Relaxed structures: Zr2AuAg

Films of Zr2AuAg with (100) faces were cut to different thicknesses. Each has the bulk's composition, and bare surfaces. Indices refer to the conventional cell of the ordered crystal (I4/mmm). On the tetragonal axes of the simpler crystal in which Ag and Au aren't told apart, (100) is of the type {110}. The in-plane lattice was held at the bulk's, and all atoms relaxed.

The (100) surface of Zr2AuAg (I4/mmm), 4.2 Å film, relaxed in r2SCAN:
8
Lattice="8.4243 0 0 0 4.302 0 0 0 15.1152" pbc="T T F"
Ag 4.212 2.151 6.356
Zr 1.931 0 6.497
Zr 6.493 0 6.497
Au 0 2.151 6.974
Au 4.212 0 8.141
Zr 2.281 2.151 8.618
Zr 6.143 2.151 8.618
Ag 0 0 8.759

The (100) surface of Zr2AuAg (I4/mmm), 4.2 Å film, relaxed in PBEsol:
8
Lattice="8.3888 0 0 0 4.2414 0 0 0 15.1152" pbc="T T F"
Ag 4.194 2.121 6.369
Zr 1.924 0 6.504
Zr 6.465 0 6.504
Au 0 2.121 6.978
Au 4.194 0 8.137
Zr 2.271 2.121 8.611
Zr 6.118 2.121 8.611
Ag 0 0 8.746

The (100) surface of Zr2AuAg (I4/mmm), 6.3 Å film, relaxed in r2SCAN:
12
Lattice="8.4243 0 0 0 4.302 0 0 0 17.2303" pbc="T T F"
Zr 2.023 0 6.488
Zr 6.401 0 6.488
Ag 4.212 2.151 6.53
Au 0 2.151 6.639
Ag 0 0 8.615
Au 4.212 0 8.615
Zr 2.132 2.151 8.615
Zr 6.292 2.151 8.615
Au 0 2.151 10.591
Zr 2.023 0 10.742
Zr 6.401 0 10.742
Ag 4.212 2.151 10.7

The (100) surface of Zr2AuAg (I4/mmm), 6.3 Å film, relaxed in PBEsol:
12
Lattice="8.3888 0 0 0 4.2414 0 0 0 17.2303" pbc="T T F"
Zr 2.036 0 6.53
Zr 6.353 0 6.53
Au 0 2.121 6.649
Ag 4.194 2.121 6.56
Ag 0 0 8.615
Au 4.194 0 8.615
Zr 2.111 2.121 8.615
Zr 6.278 2.121 8.615
Au 0 2.121 10.582
Zr 2.036 0 10.7
Zr 6.353 0 10.7
Ag 4.194 2.121 10.671

The (100) surface of Zr2AuAg (I4/mmm), 8.5 Å film, relaxed in r2SCAN:
16
Lattice="8.4243 0 0 0 4.302 0 0 0 19.3455" pbc="T T F"
Zr 1.934 0 6.439
Zr 6.49 0 6.439
Ag 4.212 2.151 6.517
Au 0 2.151 6.621
Au 4.212 0 8.494
Ag 0 0 8.632
Zr 2.121 2.151 8.62
Zr 6.303 2.151 8.62
Zr 2.091 0 10.726
Zr 6.333 0 10.726
Ag 4.212 2.151 10.713
Au 0 2.151 10.851
Au 4.212 0 12.725
Ag 0 0 12.829
Zr 2.278 2.151 12.906
Zr 6.146 2.151 12.906

The (100) surface of Zr2AuAg (I4/mmm), 8.5 Å film, relaxed in PBEsol:
16
Lattice="8.3888 0 0 0 4.2414 0 0 0 19.3455" pbc="T T F"
Zr 1.952 0 6.488
Zr 6.437 0 6.488
Ag 4.194 2.121 6.557
Au 0 2.121 6.653
Au 4.194 0 8.521
Ag 0 0 8.649
Zr 2.108 2.121 8.639
Zr 6.281 2.121 8.639
Zr 2.086 0 10.706
Zr 6.302 0 10.706
Ag 4.194 2.121 10.697
Au 0 2.121 10.825
Au 4.194 0 12.692
Ag 0 0 12.788
Zr 2.242 2.121 12.857
Zr 6.146 2.121 12.857

The (100) surface of Zr2AuAg (I4/mmm), 10.6 Å film, relaxed in r2SCAN:
20
Lattice="8.4243 0 0 0 4.302 0 0 0 21.4607" pbc="T T F"
Zr 2.008 0 6.472
Zr 6.416 0 6.472
Ag 4.212 2.151 6.468
Au 0 2.151 6.646
Au 4.212 0 8.437
Ag 0 0 8.647
Zr 2.126 2.151 8.588
Zr 6.299 2.151 8.588
Zr 2.153 0 10.73
Zr 6.271 0 10.73
Au 0 2.151 10.73
Ag 4.212 2.151 10.73
Ag 0 0 12.814
Zr 2.126 2.151 12.872
Zr 6.299 2.151 12.872
Au 4.212 0 13.024
Au 0 2.151 14.814
Zr 2.008 0 14.989
Zr 6.416 0 14.989
Ag 4.212 2.151 14.992

The (100) surface of Zr2AuAg (I4/mmm), 10.6 Å film, relaxed in PBEsol:
20
Lattice="8.3888 0 0 0 4.2414 0 0 0 21.4607" pbc="T T F"
Zr 2.007 0 6.535
Zr 6.382 0 6.535
Ag 4.194 2.121 6.534
Au 0 2.121 6.692
Au 4.194 0 8.489
Zr 2.112 2.121 8.62
Zr 6.277 2.121 8.62
Ag 0 0 8.679
Zr 2.143 0 10.73
Zr 6.246 0 10.73
Au 0 2.121 10.73
Ag 4.194 2.121 10.73
Ag 0 0 12.781
Zr 2.112 2.121 12.841
Zr 6.277 2.121 12.841
Au 4.194 0 12.972
Au 0 2.121 14.769
Zr 2.007 0 14.926
Zr 6.382 0 14.926
Ag 4.194 2.121 14.927
